BaGa4Ge3 (P4/mmm)

This crystal was modelled from BaGa4Al3 (P4/mmm) by replacing Al by Ge.

r2SCAN: meta-GGA DFT, gave the structure
HSE06: hybrid DFT, relaxed for itself
PBEsol: plane-wave DFT, relaxed for itself
PET-OMat-S: machine-learned potential, relaxed for itself

Computing times, on virtual CPUs of a shared AMD EPYC server
Method | k-points | One run
r2SCAN | 8×8×5 | 74 s on 1 CPU
PBEsol | 8×8×5 | 43 s on 1 CPU
r2SCAN+SOC | 8×8×5 | 67 s on 2 CPUs
HSE06 | 7×7×4 | 74 s on 6 CPUs
PET-OMat-S | n/a | under 1 s on 1 CPU
One run is the wall time to compute the 8-atom cell from scratch, at fixed geometry with those k-points, plus any analysis of its bands, orbitals and charges, which differs between methods.

The resistivity is only the part that phonons cause in a perfect, ordered crystal, by the Boltzmann equation with harmonic phonons and no thermal expansion. In tests, half of 74 compounds measured 1.1 to 2 times r2SCAN's value, or 1.2 to 2.1 times PBEsol's, in part from their defects. A quarter measured more, carbides often several times as much, and a few about a third less than was computed. The mean over directions is the inverse of the mean conductivity, and is near a polycrystal's value. HSE06 tends to make a metal's bands too wide and its moments too large, so a GGA is often nearer to measurement. The density of states is a broadened average over interpolated bands, and can be 20% or more from the value at the Fermi level itself.

The crystal is tetragonal, P4/mmm (No. 123), with a = 4.895 Å, c = 7.292 Å. Its sites are Ge 1b (0, 0, 1/2), 2h (1/2, 1/2, 0.178); Ga 4i (0, 1/2, 0.325); Ba 1a (0, 0, 0).

Property | r2SCAN | HSE06 | PBEsol | PET-OMat-S
Formation energy (eV/atom) | −0.192 | −0.185 | −0.225 | −0.186
Volume per atom (Å³) | 21.84 | 22.04 | 21.32 | 22.81
Resistivity from phonons at 300 K (mean over directions), in μΩ cm | 17.8 | n/a | 17.3 | n/a
Bulk modulus (GPa) | n/a | n/a | 57 | 45
Density of states at E_F (states/eV per atom) | 0.30 | 0.23 | 0.34 | n/a
Highest phonon at Γ (cm⁻¹) | n/a | n/a | 219 | 200

It has no band gap in r2SCAN. It has none in HSE06 either.

At 0 K, r2SCAN finds no imaginary vibration in a supercell of 144 atoms.